Relaxed structures: HfZr3C4

In HfZr3C4, every Zr atom was replaced by Ti or Ta. Each began in the structure of HfZr3C4, and the atoms and the lattice relaxed within its symmetry.

HfZr3C4 (P4/mmm), relaxed in PBEsol (our DFT code):
{"group": "P4/mmm", "cell": {"a": 3.291, "c": 9.305}, "sites": [["C", "1c", 0.5, 0.5, 0], ["C", "1d", 0.5, 0.5, 0.5], ["C", "2g", 0, 0, 0.2518], ["Hf", "1b", 0, 0, 0.5], ["Zr", "1a", 0, 0, 0], ["Zr", "2h", 0.5, 0.5, 0.2511]]}

HfZr3C4 (P4/mmm), relaxed in BLYP (VASP):
{"group": "P4/mmm", "cell": {"a": 3.358, "c": 9.495}, "sites": [["C", "1c", 0.5, 0.5, 0], ["C", "1d", 0.5, 0.5, 0.5], ["C", "2g", 0, 0, 0.2521], ["Hf", "1b", 0, 0, 0.5], ["Zr", "1a", 0, 0, 0], ["Zr", "2h", 0.5, 0.5, 0.2512]]}

HfZr3C4 (P4/mmm), relaxed in r2SCAN (our DFT code):
{"group": "P4/mmm", "cell": {"a": 3.32, "c": 9.386}, "sites": [["C", "1c", 0.5, 0.5, 0], ["C", "1d", 0.5, 0.5, 0.5], ["C", "2g", 0, 0, 0.2521], ["Hf", "1b", 0, 0, 0.5], ["Zr", "1a", 0, 0, 0], ["Zr", "2h", 0.5, 0.5, 0.2513]]}

HfTi3C4 (P4/mmm), relaxed in BLYP (VASP):
{"group": "P4/mmm", "cell": {"a": 3.173, "c": 8.921}, "sites": [["C", "1c", 0.5, 0.5, 0], ["C", "1d", 0.5, 0.5, 0.5], ["C", "2g", 0, 0, 0.2413], ["Hf", "1b", 0, 0, 0.5], ["Ti", "1a", 0, 0, 0], ["Ti", "2h", 0.5, 0.5, 0.2414]]}

HfTi3C4 (P4/mmm), relaxed in r2SCAN (our DFT code):
{"group": "P4/mmm", "cell": {"a": 3.131, "c": 8.806}, "sites": [["C", "1c", 0.5, 0.5, 0], ["C", "1d", 0.5, 0.5, 0.5], ["C", "2g", 0, 0, 0.2416], ["Hf", "1b", 0, 0, 0.5], ["Ti", "1a", 0, 0, 0], ["Ti", "2h", 0.5, 0.5, 0.2421]]}

HfTa3C4 (P4/mmm), relaxed in BLYP (VASP):
{"group": "P4/mmm", "cell": {"a": 3.231, "c": 9.14}, "sites": [["C", "1c", 0.5, 0.5, 0], ["C", "1d", 0.5, 0.5, 0.5], ["C", "2g", 0, 0, 0.2467], ["Hf", "1b", 0, 0, 0.5], ["Ta", "1a", 0, 0, 0], ["Ta", "2h", 0.5, 0.5, 0.2491]]}

HfTa3C4 (P4/mmm), relaxed in r2SCAN (our DFT code):
{"group": "P4/mmm", "cell": {"a": 3.183, "c": 9.005}, "sites": [["C", "1c", 0.5, 0.5, 0], ["C", "1d", 0.5, 0.5, 0.5], ["C", "2g", 0, 0, 0.2465], ["Hf", "1b", 0, 0, 0.5], ["Ta", "1a", 0, 0, 0], ["Ta", "2h", 0.5, 0.5, 0.249]]}

HfTa3C4 (P4/mmm), held on the lattice of HfZr3C4, relaxed in PBEsol (our DFT code):
{"group": "P4/mmm", "cell": {"a": 3.291, "c": 9.305}, "sites": [["C", "1c", 0.5, 0.5, 0], ["C", "1d", 0.5, 0.5, 0.5], ["C", "2g", 0, 0, 0.2454], ["Hf", "1b", 0, 0, 0.5], ["Ta", "1a", 0, 0, 0], ["Ta", "2h", 0.5, 0.5, 0.247]]}

HfTa3C4 (P4/mmm), held on the lattice of HfZr3C4, relaxed in BLYP (VASP):
{"group": "P4/mmm", "cell": {"a": 3.358, "c": 9.495}, "sites": [["C", "1c", 0.5, 0.5, 0], ["C", "1d", 0.5, 0.5, 0.5], ["C", "2g", 0, 0, 0.2455], ["Hf", "1b", 0, 0, 0.5], ["Ta", "1a", 0, 0, 0], ["Ta", "2h", 0.5, 0.5, 0.246]]}

HfTa3C4 (P4/mmm), held on the lattice of HfZr3C4, relaxed in r2SCAN (our DFT code):
{"group": "P4/mmm", "cell": {"a": 3.32, "c": 9.386}, "sites": [["C", "1c", 0.5, 0.5, 0], ["C", "1d", 0.5, 0.5, 0.5], ["C", "2g", 0, 0, 0.2449], ["Hf", "1b", 0, 0, 0.5], ["Ta", "1a", 0, 0, 0], ["Ta", "2h", 0.5, 0.5, 0.2455]]}
